Relaxed structures: Au7Cu2

In Au7Cu2, one Au atom in 21 (12-fold site) was replaced by Li, Zn or Hg. All runs used one cell of 27 atoms, in which the atoms and the lattice relaxed.

Au7Cu2 (P-62m), relaxed in r2SCAN (our DFT code):
{"group": "P-62m", "cell": {"a": 7.811, "c": 2.799}, "sites": [["Au", "1b", 0, 0, 0.5], ["Au", "3f", 0, 0.6828, 0], ["Au", "3g", 0, 0.3676, 0.5], ["Cu", "2c", "1/3", "2/3", 0]]}

Au7Cu2 (P-62m), relaxed in PBEsol (our DFT code):
{"group": "P-62m", "cell": {"a": 7.734, "c": 2.775}, "sites": [["Au", "1b", 0, 0, 0.5], ["Au", "3f", 0, 0.3167, 0], ["Au", "3g", 0, 0.6334, 0.5], ["Cu", "2c", "1/3", "2/3", 0]]}

Au7Cu2 (P-62m), relaxed in BEEF-vdW (VASP):
{"group": "P-62m", "cell": {"a": 7.908, "c": 2.906}, "sites": [["Au", "1b", 0, 0, 0.5], ["Au", "3f", 0, 0.3157, 0], ["Au", "3g", 0, 0.6319, 0.5], ["Cu", "2c", "1/3", "2/3", 0]]}

Au7Cu2 (P-62m), relaxed in HSE06 (our DFT code):
{"group": "P-62m", "cell": {"a": 7.862, "c": 2.789}, "sites": [["Au", "1b", 0, 0, 0.5], ["Au", "3f", 0, 0.317, 0], ["Au", "3g", 0, 0.6337, 0.5], ["Cu", "2c", "1/3", "2/3", 0]]}

Li substituting for Au (12-fold site) in Au7Cu2 (P-62m), 1 in 21, relaxed in r2SCAN (our DFT code):
{"group": "Amm2", "cell": {"a": 8.39, "b": 13.493, "c": 7.763}, "sites": [["Au", "2b", 0.5, 0, 0.6283], ["Au", "2b", 0.5, 0, 0.9996], ["Au", "4c", 0.1628, 0, 0.6206], ["Au", "4c", 0.1647, 0, 0.0003], ["Au", "4c", 0.3272, 0, 0.3132], ["Au", "4d", 0, 0.1582, 0.8421], ["Au", "4e", 0.5, 0.1845, 0.1829], ["Au", "8f", 0.1649, 0.1796, 0.1924], ["Au", "8f", 0.333, 0.1589, 0.8423], ["Cu", "4d", 0, 0.1681, 0.5036], ["Cu", "8f", 0.3303, 0.1652, 0.5006], ["Li", "2a", 0, 0, 0.3057]]}

Li substituting for Au (12-fold site) in Au7Cu2 (P-62m), 1 in 21, relaxed in PBEsol (our DFT code):
{"group": "Amm2", "cell": {"a": 8.314, "b": 13.374, "c": 7.681}, "sites": [["Au", "2b", 0.5, 0, 0.0007], ["Au", "2b", 0.5, 0, 0.6302], ["Au", "4c", 0.1635, 0, 0.624], ["Au", "4c", 0.1648, 0, 0.0006], ["Au", "4c", 0.3272, 0, 0.3141], ["Au", "4d", 0, 0.1582, 0.8426], ["Au", "4e", 0.5, 0.1837, 0.1833], ["Au", "8f", 0.1653, 0.18, 0.1896], ["Au", "8f", 0.333, 0.1584, 0.8424], ["Cu", "4d", 0, 0.1671, 0.5023], ["Cu", "8f", 0.3307, 0.1657, 0.5002], ["Li", "2a", 0, 0, 0.3066]]}

Li substituting for Au (12-fold site) in Au7Cu2 (P-62m), 1 in 21, relaxed in BEEF-vdW (VASP):
{"group": "Amm2", "cell": {"a": 8.587, "b": 13.756, "c": 7.914}, "sites": [["Au", "2b", 0.5, 0, 0.0006], ["Au", "2b", 0.5, 0, 0.6298], ["Au", "4c", 0.1627, 0, 0.6217], ["Au", "4c", 0.1643, 0, 0.0011], ["Au", "4c", 0.3268, 0, 0.3138], ["Au", "4d", 0, 0.158, 0.842], ["Au", "4e", 0.5, 0.1844, 0.1829], ["Au", "8f", 0.1649, 0.1799, 0.191], ["Au", "8f", 0.3329, 0.1584, 0.8425], ["Cu", "4d", 0, 0.1674, 0.5022], ["Cu", "8f", 0.3312, 0.1656, 0.5005], ["Li", "2a", 0, 0, 0.306]]}

Li substituting for Au (12-fold site) in Au7Cu2 (P-62m), 1 in 21, relaxed in HSE06 (our DFT code):
{"group": "Amm2", "cell": {"a": 8.389, "b": 13.543, "c": 7.808}, "sites": [["Au", "2b", 0.5, 0, 0.0013], ["Au", "2b", 0.5, 0, 0.6306], ["Au", "4c", 0.1639, 0, 0.6249], ["Au", "4c", 0.1651, 0, 0.0008], ["Au", "4c", 0.3263, 0, 0.3144], ["Au", "4d", 0, 0.1579, 0.8414], ["Au", "4e", 0.5, 0.1833, 0.1838], ["Au", "8f", 0.1654, 0.1801, 0.1886], ["Au", "8f", 0.3332, 0.1586, 0.843], ["Cu", "4d", 0, 0.1673, 0.5014], ["Cu", "8f", 0.3311, 0.1654, 0.5008], ["Li", "2a", 0, 0, 0.3054]]}

Zn substituting for Au (12-fold site) in Au7Cu2 (P-62m), 1 in 21, relaxed in r2SCAN (our DFT code):
{"group": "Amm2", "cell": {"a": 8.522, "b": 13.422, "c": 7.696}, "sites": [["Au", "2b", 0.5, 0, 0.0005], ["Au", "2b", 0.5, 0, 0.629], ["Au", "4c", 0.163, 0, 0.6221], ["Au", "4c", 0.1636, 0, 0.0018], ["Au", "4c", 0.3292, 0, 0.3143], ["Au", "4d", 0, 0.1584, 0.8421], ["Au", "4e", 0.5, 0.185, 0.184], ["Au", "8f", 0.1653, 0.1816, 0.1911], ["Au", "8f", 0.3325, 0.1574, 0.8422], ["Cu", "4d", 0, 0.1645, 0.4986], ["Cu", "8f", 0.3338, 0.1668, 0.5002], ["Zn", "2a", 0, 0, 0.3106]]}

Zn substituting for Au (12-fold site) in Au7Cu2 (P-62m), 1 in 21, relaxed in PBEsol (our DFT code):
{"group": "Amm2", "cell": {"a": 8.384, "b": 13.344, "c": 7.65}, "sites": [["Au", "2b", 0.5, 0, 0.0016], ["Au", "2b", 0.5, 0, 0.631], ["Au", "4c", 0.1639, 0, 0.6259], ["Au", "4c", 0.1642, 0, 0.0019], ["Au", "4c", 0.3284, 0, 0.3153], ["Au", "4d", 0, 0.1584, 0.8421], ["Au", "4e", 0.5, 0.1838, 0.184], ["Au", "8f", 0.1657, 0.1817, 0.1881], ["Au", "8f", 0.3329, 0.1575, 0.8421], ["Cu", "4d", 0, 0.1645, 0.4982], ["Cu", "8f", 0.3335, 0.1669, 0.5], ["Zn", "2a", 0, 0, 0.3117]]}

Zn substituting for Au (12-fold site) in Au7Cu2 (P-62m), 1 in 21, relaxed in BEEF-vdW (VASP):
{"group": "Amm2", "cell": {"a": 8.686, "b": 13.709, "c": 7.864}, "sites": [["Au", "2b", 0.5, 0, 0.0015], ["Au", "2b", 0.5, 0, 0.6302], ["Au", "4c", 0.1634, 0, 0.6242], ["Au", "4c", 0.1638, 0, 0.0024], ["Au", "4c", 0.3288, 0, 0.315], ["Au", "4d", 0, 0.1581, 0.8417], ["Au", "4e", 0.5, 0.1844, 0.1846], ["Au", "8f", 0.1655, 0.1822, 0.1889], ["Au", "8f", 0.3328, 0.1572, 0.8425], ["Cu", "4d", 0, 0.1646, 0.4976], ["Cu", "8f", 0.3336, 0.1669, 0.5003], ["Zn", "2a", 0, 0, 0.3108]]}

Zn substituting for Au (12-fold site) in Au7Cu2 (P-62m), 1 in 21, relaxed in HSE06 (our DFT code):
{"group": "Amm2", "cell": {"a": 8.468, "b": 13.528, "c": 7.758}, "sites": [["Au", "2b", 0.5, 0, 0.0014], ["Au", "2b", 0.5, 0, 0.631], ["Au", "4c", 0.1638, 0, 0.6256], ["Au", "4c", 0.1645, 0, 0.0012], ["Au", "4c", 0.328, 0, 0.315], ["Au", "4d", 0, 0.1583, 0.8417], ["Au", "4e", 0.5, 0.1835, 0.1844], ["Au", "8f", 0.1657, 0.1814, 0.1881], ["Au", "8f", 0.3331, 0.1577, 0.8424], ["Cu", "4d", 0, 0.1654, 0.4988], ["Cu", "8f", 0.3335, 0.1667, 0.5004], ["Zn", "2a", 0, 0, 0.3102]]}

Hg substituting for Au (12-fold site) in Au7Cu2 (P-62m), 1 in 21, relaxed in r2SCAN (our DFT code):
{"group": "Amm2", "cell": {"a": 8.601, "b": 13.418, "c": 7.747}, "sites": [["Au", "2b", 0.5, 0, 0.6304], ["Au", "2b", 0.5, 0, 0.9993], ["Au", "4c", 0.1677, 0, 0.6307], ["Au", "4c", 0.1683, 0, 0.9988], ["Au", "4c", 0.335, 0, 0.3151], ["Au", "4d", 0, 0.1567, 0.8423], ["Au", "4e", 0.5, 0.1847, 0.1845], ["Au", "8f", 0.1673, 0.1861, 0.1844], ["Au", "8f", 0.334, 0.1581, 0.8427], ["Cu", "4d", 0, 0.1697, 0.5024], ["Cu", "8f", 0.3332, 0.1662, 0.5], ["Hg", "2a", 0, 0, 0.3147]]}

Hg substituting for Au (12-fold site) in Au7Cu2 (P-62m), 1 in 21, relaxed in PBEsol (our DFT code):
{"group": "Amm2", "cell": {"a": 8.481, "b": 13.318, "c": 7.689}, "sites": [["Au", "2b", 0.5, 0, 0.632], ["Au", "2b", 0.5, 0, 0.9995], ["Au", "4c", 0.1677, 0, 0.6325], ["Au", "4c", 0.168, 0, 0.999], ["Au", "4c", 0.3348, 0, 0.3152], ["Au", "4d", 0, 0.1569, 0.8425], ["Au", "4e", 0.5, 0.1839, 0.1837], ["Au", "8f", 0.1673, 0.1852, 0.1835], ["Au", "8f", 0.3339, 0.158, 0.8424], ["Cu", "4d", 0, 0.1692, 0.5022], ["Cu", "8f", 0.3336, 0.1663, 0.4998], ["Hg", "2a", 0, 0, 0.3152]]}

Hg substituting for Au (12-fold site) in Au7Cu2 (P-62m), 1 in 21, relaxed in BEEF-vdW (VASP):
{"group": "Amm2", "cell": {"a": 8.755, "b": 13.717, "c": 7.928}, "sites": [["Au", "2b", 0.5, 0, 0.6314], ["Au", "2b", 0.5, 0, 0.9993], ["Au", "4c", 0.168, 0, 0.6323], ["Au", "4c", 0.1686, 0, 0.9986], ["Au", "4c", 0.3353, 0, 0.3152], ["Au", "4d", 0, 0.1566, 0.8422], ["Au", "4e", 0.5, 0.1842, 0.184], ["Au", "8f", 0.1674, 0.1858, 0.1835], ["Au", "8f", 0.334, 0.1582, 0.8426], ["Cu", "4d", 0, 0.1701, 0.5027], ["Cu", "8f", 0.3333, 0.1661, 0.5], ["Hg", "2a", 0, 0, 0.3149]]}

Hg substituting for Au (12-fold site) in Au7Cu2 (P-62m), 1 in 21, relaxed in HSE06 (our DFT code):
{"group": "Amm2", "cell": {"a": 8.555, "b": 13.509, "c": 7.804}, "sites": [["Au", "2b", 0.5, 0, 0.6323], ["Au", "2b", 0.5, 0, 0.9996], ["Au", "4c", 0.1675, 0, 0.6328], ["Au", "4c", 0.168, 0, 0.999], ["Au", "4c", 0.3347, 0, 0.3154], ["Au", "4d", 0, 0.1569, 0.8423], ["Au", "4e", 0.5, 0.1836, 0.1836], ["Au", "8f", 0.1673, 0.185, 0.1834], ["Au", "8f", 0.3338, 0.158, 0.8423], ["Cu", "4d", 0, 0.1695, 0.5025], ["Cu", "8f", 0.334, 0.1663, 0.4998], ["Hg", "2a", 0, 0, 0.3151]]}
